Crystal record: ZrMn4P2 (P42/mnm)

The starting structure is that of ZrNi4P2 (P42/mnm), with Ni replaced by Mn.

VASP relaxed the atoms and the lattice in PBE, with PBE PAW potentials (P, Mn_pv, Zr_sv), a 520 eV cutoff, Gaussian smearing of 0.1 eV and 4×4×7 k-points along the computed cell's own vectors. The spins are collinear and spin–orbit coupling is left out, so no moment has an orbital part. An atom's moment is the part within a sphere round it, so the atoms' moments needn't add up to the cell's. In a test, a search of spin orders like the one below ended with antiparallel spins for three in four known antiferromagnets, and with parallel ones for seven in eight ferromagnets.

Computing times, on virtual CPUs of a shared Intel Xeon server
Method | k-points | Work | Runs | Total CPU time
PBE (VASP) | 4×4×7 | 1 cell of 14 atoms, relaxed | 6 | 8.1 h
A total includes any relaxation, mostly from another method's geometry, and further runs for band edges, spin states, other properties or references, whose cells and meshes can differ.

The PBE formation energy is against the pure elements, each relaxed by the same method, and has no fitted corrections. In a test on known compounds, such values lay typically 0.05 eV per atom from measured enthalpies, and over 0.18 in one case of ten. It doesn't show whether the crystal is stable against other compounds.

The crystal is tetragonal, P42/mnm (No. 136), with a = 6.865 Å, c = 3.651 Å. These and the sites are of the conventional cell, and the computed one has 14 atoms.

Element | Site | Position | Spin moment in PBE (μB)
P | 4g | 0.2154, 0.7846, 0 | 0.00
Mn | 8i | 0.0838, 0.3453, 0 | 0.00
Zr | 2b | 0, 0, 1/2 | 0.00

Net spin moment of the 14-atom cell: PBE gives 0.00 μB
Formation energy: PBE gives −0.741 eV/atom
Volume: PBE gives 12.29 Å³ per atom

In PBE the state given has no atom with a moment of 0.1 μB or more, and no gap or one of under 0.1 eV. Its spins started with sizes of 4 μB on Mn. The crystal was first relaxed from a start with parallel spins, and two other patterns of signs were then tried at that geometry. The first state is the one given. The nearest other had antiparallel spins that cancel, and lay within 1 meV per atom of Mn of it, above or below. So small a difference leaves the true order open. The relaxation kept the symmetry of the atoms and their starting spins. Any distortions of under 0.02 Å were then averaged out.